Relaxed structures: Pt5Cu

Films of Pt5Cu with (100) faces were cut to different thicknesses. Each has the bulk's composition, and bare surfaces. The in-plane lattice was held at the bulk's, and all atoms relaxed.

Pt5Cu (C2/m), relaxed in PBEsol:
{"group": "C2/m", "cell": {"a": 11.924, "b": 2.743, "c": 5.462, "beta": 103.12}, "sites": [["Cu", "2c", 0, 0, 0.5], ["Pt", "2a", 0, 0, 0], ["Pt", "4i", 0.1615, 0.5, 0.8266], ["Pt", "4i", 0.1654, 0.5, 0.3348]]}

The (100) surface of Pt5Cu (C2/m), 5.8 Å film, relaxed in r2SCAN:
6
Lattice="2.7583 0 0 0 5.4839 0 0 0 16.8416" pbc="T T F"
Pt 0 2.772 6.572
Pt 0 5.43 6.572
Pt 1.379 1.359 8.421
Cu 1.379 4.101 8.421
Pt 0 2.772 10.269
Pt 0 5.43 10.269

The (100) surface of Pt5Cu (C2/m), 5.8 Å film, relaxed in PBEsol:
6
Lattice="2.7426 0 0 0 5.4621 0 0 0 16.8416" pbc="T T F"
Pt 0 2.761 6.581
Pt 0 5.408 6.582
Pt 1.371 1.353 8.421
Cu 1.371 4.084 8.421
Pt 0 2.761 10.26
Pt 0 5.408 10.26

The (100) surface of Pt5Cu (C2/m), 11.6 Å film, relaxed in r2SCAN:
12
Lattice="2.7583 0 0 0 5.4839 0 0 0 22.6483" pbc="T T F"
Pt 0 2.778 6.543
Pt 0 5.422 6.557
Pt 1.379 1.354 8.38
Cu 1.379 4.103 8.416
Pt 0 2.745 10.28
Pt 0 5.455 10.331
Pt 1.379 4.106 12.317
Pt 1.379 1.332 12.368
Cu 0 5.458 14.232
Pt 0 2.722 14.268
Pt 1.379 1.298 16.105
Pt 1.379 4.139 16.091

The (100) surface of Pt5Cu (C2/m), 11.6 Å film, relaxed in PBEsol:
12
Lattice="2.7426 0 0 0 5.4621 0 0 0 22.6483" pbc="T T F"
Pt 0 2.765 6.574
Pt 0 5.399 6.585
Pt 1.371 1.349 8.401
Cu 1.371 4.084 8.436
Pt 0 2.734 10.296
Pt 0 5.432 10.336
Pt 1.371 4.09 12.312
Pt 1.371 1.327 12.352
Pt 0 2.712 14.247
Cu 0 5.438 14.212
Pt 1.371 1.295 16.074
Pt 1.371 4.123 16.063

The (100) surface of Pt5Cu (C2/m), 17.4 Å film, relaxed in r2SCAN:
18
Lattice="2.7583 0 0 0 5.4839 0 0 0 28.4549" pbc="T T F"
Pt 0 2.769 6.522
Pt 0 5.415 6.533
Pt 1.379 1.347 8.359
Cu 1.379 4.094 8.393
Pt 0 2.736 10.26
Pt 0 5.447 10.307
Pt 1.379 1.321 12.35
Pt 1.379 4.102 12.289
Pt 0 2.718 14.227
Cu 0 5.46 14.227
Pt 1.379 4.114 16.105
Pt 1.379 1.333 16.166
Pt 0 5.472 18.148
Pt 0 2.699 18.195
Cu 1.379 1.341 20.062
Pt 1.379 4.088 20.096
Pt 0 0.02 21.921
Pt 0 2.666 21.933

The (100) surface of Pt5Cu (C2/m), 17.4 Å film, relaxed in PBEsol:
18
Lattice="2.7426 0 0 0 5.4621 0 0 0 28.4549" pbc="T T F"
Pt 0 2.757 6.576
Pt 0 5.393 6.587
Pt 1.371 1.343 8.403
Cu 1.371 4.077 8.437
Pt 0 2.726 10.298
Pt 0 5.426 10.335
Pt 1.371 4.088 12.305
Pt 1.371 1.318 12.354
Pt 0 2.707 14.227
Cu 0 5.438 14.227
Pt 1.371 1.326 16.149
Pt 1.371 4.096 16.101
Pt 0 5.45 18.12
Pt 0 2.687 18.157
Cu 1.371 1.337 20.018
Pt 1.371 4.071 20.052
Pt 0 0.02 21.868
Pt 0 2.657 21.879
